Relaxed structures: MoTe2

Biaxial strain was applied to a sheet of MoTe2 in its plane. Positive strain is tensile. Only the atoms relaxed in the strained cells.

A sheet of MoTe2, -2.4% biaxial strain in its plane, relaxed in PBE (GPAW):
3
Lattice="3.4599 0 0 -1.7299 2.9964 0 0 0 16.6342" pbc="T T F"
Te 1.73 0.999 6.478
Mo 0 1.998 8.317
Te 1.73 0.999 10.156

A sheet of MoTe2, -1.2% biaxial strain in its plane, relaxed in PBE (GPAW):
3
Lattice="3.5024 0 0 -1.7512 3.0332 0 0 0 16.6342" pbc="T T F"
Te 1.751 1.011 6.495
Mo 0 2.022 8.317
Te 1.751 1.011 10.139

A sheet of MoTe2, +1.2% biaxial strain in its plane, relaxed in PBE (GPAW):
3
Lattice="3.5875 0 0 -1.7938 3.1069 0 0 0 16.6342" pbc="T T F"
Te 1.794 1.036 6.526
Mo 0 2.071 8.317
Te 1.794 1.036 10.108

A sheet of MoTe2, +2.4% biaxial strain in its plane, relaxed in PBE (GPAW):
3
Lattice="3.63 0 0 -1.815 3.1437 0 0 0 16.6342" pbc="T T F"
Te 1.815 1.048 6.541
Mo 0 2.096 8.317
Te 1.815 1.048 10.093
